Relaxed structures: CaIn2SnO6

One point defect at a time was put into CaIn2SnO6: Ca interstitial; H interstitial. The perfect cell has 30 atoms. Its lattice was held, and the atoms relaxed.

CaIn2SnO6 (R3), relaxed in r2SCAN (VASP):
{"group": "R3", "cell": {"a": 5.544, "c": 14.776}, "sites": [["Ca", "3a", 0, 0, 0.0001], ["In", "3a", 0, 0, 0.2796], ["In", "3a", 0, 0, 0.7845], ["O", "9b", 0.0234, 0.7305, 0.3914], ["O", "9b", 0.0245, 0.3451, 0.5509], ["Sn", "3a", 0, 0, 0.4875]]}

A neutral Ca interstitial in CaIn2SnO6 (R3), 30-atom cell, relaxed in r2SCAN (VASP):
31
Lattice="-2.7718 -4.8009 0 5.5436 0 0 0 0 14.7765" pbc="T T T"
Ca 0 0 0.042
O 3.754 -3.017 1.134
O 1.054 -1.743 1.134
O 3.507 -0.041 1.134
Sn 2.772 -1.6 2.288
In 0 -3.201 2.381
O 1.811 -3.049 3.477
O 4.507 -1.709 3.477
O 1.998 -0.044 3.477
In 0 0 4.182
Ca 0 -3.201 5.241
O 3.453 -3.42 5.819
O 0.856 -1.28 5.819
O 4.007 -0.101 5.819
In 2.772 -1.6 6.536
Sn 0 0 7.219
O 1.943 -3.115 8.035
O 4.498 -1.561 8.035
O 1.874 -0.125 8.035
In 0 -3.201 8.833
Ca 2.772 -1.6 9.674
O 0.921 -4.509 10.45
O -1.594 -3.344 10.45
O 0.673 -1.748 10.45
In 0 0 11.508
Sn 0 -3.201 11.736
O -1.23 -4.304 12.972
O 1.571 -3.713 12.972
O -0.341 -1.584 12.972
In 2.772 -1.6 13.413
Ca 0 -3.201 14.493

A neutral Ca interstitial in CaIn2SnO6 (R3), 30-atom cell, relaxed in PBEsol (VASP):
31
Lattice="-2.769 -4.796 0 5.5379 0 0 0 0 14.7357" pbc="T T T"
Ca 0 0 0.042
O 3.751 -3.018 1.113
O 1.049 -1.74 1.113
O 3.507 -0.038 1.113
Sn 2.769 -1.599 2.272
In 0 -3.197 2.371
O 1.804 -3.04 3.475
O 4.5 -1.713 3.475
O 2.003 -0.043 3.475
In 0 0 4.165
Ca 0 -3.197 5.228
O 3.458 -3.418 5.799
O 0.848 -1.286 5.799
O 4 -0.092 5.799
In 2.769 -1.599 6.509
Sn 0 0 7.205
O 1.948 -3.101 8.019
O 4.48 -1.559 8.019
O 1.879 -0.136 8.019
In 0 -3.197 8.803
Ca 2.769 -1.599 9.65
O 0.919 -4.512 10.42
O -1.598 -3.336 10.42
O 0.679 -1.744 10.42
In 0 0 11.477
Sn 0 -3.197 11.703
O -1.224 -4.316 12.946
O 1.581 -3.698 12.946
O -0.357 -1.578 12.946
In 2.769 -1.599 13.399
Ca 0 -3.197 14.446

A neutral H interstitial in CaIn2SnO6 (R3), 30-atom cell, relaxed in r2SCAN (VASP):
31
Lattice="-2.7718 -4.8009 0 5.5436 0 0 0 0 14.7765" pbc="T T T"
Ca 2.679 -4.656 0.045
O 0.919 -1.892 0.515
O 3.588 -2.855 0.94
O 3.327 -0.248 0.901
In -0.056 -3.265 1.875
Sn 2.865 -1.613 2.452
O 1.717 -3.155 3.199
O -0.845 -4.769 3.272
O -0.843 -1.739 3.293
In 2.775 -4.789 4.221
Ca 0.018 -3.196 5.045
O 3.461 -3.392 5.833
O 0.893 -1.294 5.847
O 3.998 -0.115 5.838
In 2.786 -1.602 6.73
Sn 0.017 -0.007 7.272
O 1.972 -3.148 8.188
O 4.528 -1.548 8.183
O 1.864 -0.131 8.189
In 0.018 -3.211 9.072
Ca 2.791 -1.619 9.877
O 0.904 -4.534 10.746
O -1.535 -3.322 10.731
O 0.707 -1.814 10.738
In 0.037 -0.018 11.615
Sn 0.025 -3.234 12.12
O -1.028 -4.716 13.121
O 1.877 -3.326 13.074
O -0.735 -1.58 13.154
In 2.813 -1.574 13.953
H 0.345 -2.1 14.51

A neutral H interstitial in CaIn2SnO6 (R3), 30-atom cell, relaxed in PBEsol (VASP):
31
Lattice="-2.769 -4.796 0 5.5379 0 0 0 0 14.7357" pbc="T T T"
Ca 2.672 -4.641 0.057
O 0.906 -1.88 0.491
O 3.573 -2.853 0.939
O 3.333 -0.245 0.898
In -0.052 -3.25 1.854
Sn 2.861 -1.603 2.452
O 1.706 -3.145 3.196
O -0.842 -4.747 3.262
O -0.838 -1.739 3.289
In 2.772 -4.778 4.207
Ca 0.017 -3.192 5.029
O 3.469 -3.39 5.814
O 0.887 -1.301 5.826
O 3.99 -0.105 5.818
In 2.784 -1.601 6.706
Sn 0.017 -0.01 7.257
O 1.977 -3.138 8.172
O 4.514 -1.55 8.167
O 1.869 -0.145 8.174
In 0.02 -3.212 9.043
Ca 2.791 -1.626 9.852
O 0.905 -4.549 10.716
O -1.532 -3.318 10.7
O 0.718 -1.822 10.71
In 0.044 -0.027 11.583
Sn 0.032 -3.244 12.092
O 1.891 -3.343 13.04
O -1.032 -4.72 13.093
O -0.719 -1.587 13.145
In 2.806 -1.579 13.919
H 0.298 -2.045 14.426
